Relaxed structures: CsF

In CsF, a fraction x of the F atoms was replaced by Cl. Every composition used one cell of 8 atoms with 4 of these sites, and the atoms and the lattice relaxed.

Cs2ClF (P4/mmm), relaxed in LDA (VASP):
{"group": "P4/mmm", "cell": {"a": 4.526, "c": 6.403}, "sites": [["Cl", "1b", 0, 0, 0.5], ["Cs", "1a", 0, 0, 0], ["Cs", "1d", 0.5, 0.5, 0.5], ["F", "1c", 0.5, 0.5, 0]]}

Cs2ClF (P4/mmm), relaxed in r2SCAN (VASP):
{"group": "P4/mmm", "cell": {"a": 4.694, "c": 6.642}, "sites": [["Cl", "1b", 0, 0, 0.5], ["Cs", "1a", 0, 0, 0], ["Cs", "1d", 0.5, 0.5, 0.5], ["F", "1c", 0.5, 0.5, 0]]}
